Relaxed structures: Be2F3I

In Be2F3I, every Be atom was replaced by Mn, Cu or Zn. Each began in the structure of Be2F3I, and the atoms and the lattice relaxed within its symmetry.

Be2F3I (Cm), relaxed in vdW-DF3-opt1 (Quantum ESPRESSO):
{"group": "Cm", "cell": {"a": 11.185, "b": 4.655, "c": 4.598, "beta": 110.42}, "sites": [["Be", "4b", 0.4922, 0.2649, 0.982], ["F", "2a", 0.0419, 0, 0.805], ["F", "2a", 0.4161, 0, 0.8044], ["F", "2a", 0.4208, 0.5, 0.1083], ["I", "2a", 0.1579, 0.5, 0.3808]]}

Be2F3I (Cm), relaxed in optB88-vdW+U (VASP):
{"group": "Cm", "cell": {"a": 11.097, "b": 4.677, "c": 4.6, "beta": 110.04}, "sites": [["Be", "4b", 0.4917, 0.2651, 0.9812], ["F", "2a", 0.0419, 0, 0.8037], ["F", "2a", 0.4156, 0, 0.8065], ["F", "2a", 0.4204, 0.5, 0.1099], ["I", "2a", 0.1597, 0.5, 0.38]]}

Be2F3I (Cm), relaxed in r2SCAN+rVV10 (our DFT code):
{"group": "Cm", "cell": {"a": 11.356, "b": 4.616, "c": 4.606, "beta": 110.93}, "sites": [["Be", "4b", 0.4917, 0.2658, 0.9812], ["F", "2a", 0.0382, 0, 0.8022], ["F", "2a", 0.4169, 0, 0.8075], ["F", "2a", 0.4237, 0.5, 0.1106], ["I", "2a", 0.1588, 0.5, 0.3799]]}

Mn2F3I (Cm), spin-polarized, not the ground state, unstable to distortion according to a learned potential, relaxed in rVV10 (our DFT code):
{"group": "Cm", "cell": {"a": 10.317, "b": 6.272, "c": 4.232, "beta": 108.02}, "sites": [["F", "2a", 0.0852, 0, 0.8576], ["F", "2a", 0.1235, 0.5, 0.2391], ["F", "2a", 0.4066, 0.5, 0.1812], ["I", "2a", 0.3474, 0, 0.5314], ["Mn", "4b", 0.0081, 0.2443, 0.0641]]}

Mn2F3I (Cm), spin-polarized, not the ground state, unstable to distortion according to a learned potential, relaxed in r2SCAN+D3(BJ) (our DFT code):
{"group": "Cm", "cell": {"a": 10.44, "b": 6.213, "c": 4.159, "beta": 106.65}, "sites": [["F", "2a", 0.0847, 0, 0.8632], ["F", "2a", 0.1209, 0.5, 0.2234], ["F", "2a", 0.4091, 0.5, 0.191], ["I", "2a", 0.3512, 0, 0.5284], ["Mn", "4b", 0.0065, 0.2449, 0.0657]]}

Mn2F3I (Cm), spin-polarized, not the ground state, unstable to distortion according to a learned potential, relaxed in r2SCAN+rVV10 (our DFT code):
{"group": "Cm", "cell": {"a": 10.357, "b": 6.209, "c": 4.139, "beta": 106.88}, "sites": [["F", "2a", 0.0838, 0, 0.8583], ["F", "2a", 0.1226, 0.5, 0.2271], ["F", "2a", 0.4076, 0.5, 0.1887], ["I", "2a", 0.3501, 0, 0.526], ["Mn", "4b", 0.0074, 0.2446, 0.0687]]}

Zn2F3I (Cm), unstable to distortion according to a learned potential, relaxed in rVV10 (our DFT code):
{"group": "Cm", "cell": {"a": 10.891, "b": 5.891, "c": 4.308, "beta": 108.85}, "sites": [["F", "2a", 0.0729, 0, 0.796], ["F", "2a", 0.3925, 0, 0.7442], ["F", "2a", 0.4002, 0.5, 0.1052], ["I", "2a", 0.1571, 0.5, 0.4405], ["Zn", "4b", 0.4992, 0.2529, 0.9883]]}

Zn2F3I (Cm), unstable to distortion according to a learned potential, relaxed in r2SCAN+D3(BJ) (our DFT code):
{"group": "Cm", "cell": {"a": 11.045, "b": 5.796, "c": 4.291, "beta": 108.93}, "sites": [["F", "2a", 0.0695, 0, 0.7981], ["F", "2a", 0.3961, 0, 0.7494], ["F", "2a", 0.4048, 0.5, 0.1078], ["I", "2a", 0.1538, 0.5, 0.4344], ["Zn", "4b", 0.4984, 0.2534, 0.9864]]}

Zn2F3I (Cm), unstable to distortion according to a learned potential, relaxed in vdW-DF3-opt1 (Quantum ESPRESSO):
{"group": "Cm", "cell": {"a": 10.76, "b": 5.799, "c": 4.19, "beta": 108.26}, "sites": [["F", "2a", 0.0746, 0, 0.7942], ["F", "2a", 0.391, 0, 0.7435], ["F", "2a", 0.4003, 0.5, 0.1061], ["I", "2a", 0.1557, 0.5, 0.4442], ["Zn", "4b", 0.4997, 0.2519, 0.9873]]}

Zn2F3I (Cm), unstable to distortion according to a learned potential, relaxed in optB88-vdW+U (VASP):
{"group": "Cm", "cell": {"a": 10.858, "b": 5.761, "c": 4.315, "beta": 108.85}, "sites": [["F", "2a", 0.072, 0, 0.8011], ["F", "2a", 0.3943, 0, 0.7493], ["F", "2a", 0.4029, 0.5, 0.1081], ["I", "2a", 0.1561, 0.5, 0.4339], ["Zn", "4b", 0.4979, 0.2539, 0.985]]}

Zn2F3I (Cm), unstable to distortion according to a learned potential, relaxed in r2SCAN+rVV10 (our DFT code):
{"group": "Cm", "cell": {"a": 10.932, "b": 5.789, "c": 4.238, "beta": 108.65}, "sites": [["F", "2a", 0.0711, 0, 0.7959], ["F", "2a", 0.394, 0, 0.748], ["F", "2a", 0.4045, 0.5, 0.1106], ["I", "2a", 0.1545, 0.5, 0.4393], ["Zn", "4b", 0.4984, 0.2531, 0.9844]]}
